BaPbSi2O6 (Amm2)

BaPbSi2O6 was derived from BaPbSn2O6 (Amm2; itself made from BaTiO3 by substitution) by replacing Sn by Zr, then replacing Zr by Si.

Method
VASP relaxed the cell in PBEsol, with PBE PAW potentials (O, Si, Ba_sv_GW, Pb_d), a 520 eV cutoff, Gaussian smearing of 0.1 eV. That geometry also served for the hybrid PBE0@PBE (GPAW). A copy was also relaxed with the machine-learned potential SevenNet-0.

Computing times, on virtual CPUs of a shared server
Method | k-points | One run
PBEsol (VASP) | 4×8×8 | not given
SCAN (GPAW) | 4×8×8 | 6.7 min on 8 CPUs
PBE0@PBE (GPAW) | 2×5×5 | 4.1 min on 8 CPUs
SevenNet-0 | n/a | under 1 s on 1 CPU
One run is the wall time to compute the 10-atom cell from scratch, at fixed geometry with those k-points, plus any analysis of its bands, orbitals and charges, which differs between methods.

The cell's proportions changed by 70% as it relaxed. A machine-learned potential finds that this structure, once disturbed, distorts and gains at least 75 meV per atom. Spin-orbit coupling is left out of the properties listed below, though the crystal holds Pb.

Structure
data_BaPbSi2O6
_symmetry_space_group_name_H-M 'Amm2'
_symmetry_Int_Tables_number 38
_cell_length_a 6.051
_cell_length_b 6.224
_cell_length_c 7.35
_cell_angle_alpha 90
_cell_angle_beta 90
_cell_angle_gamma 90
loop_
_atom_site_label
_atom_site_fract_x
_atom_site_fract_y
_atom_site_fract_z
O1 0.2413 0.2827 0.1953
O2 0 0 0.4592
O3 0.5 0 0.4588
Si1 0.247 0 0.5756
Ba1 0 0 0.9716
Pb1 0.5 0 0.1379

Properties
Method | Band gap (eV) | Formation energy (eV/atom) | Volume per atom (Å³) | Harmonic-mean electron mass (m_e)
PBEsol | 2.92 | −2.454 | 13.84 | 0.485
PBE0@PBE | 4.89 | n/a | n/a | n/a
SevenNet-0 | n/a | −2.408 | 15.16 | n/a

In PBEsol the gap is indirect; the valence edge is mainly O p. Local-orbital PBE in the program SIESTA disagrees on the harmonic-mean electron mass, giving 0.843 m_e.

Stability
At 0 K, SevenNet-0 finds it unstable, with imaginary vibration at the zone centre (down to 30i cm⁻¹).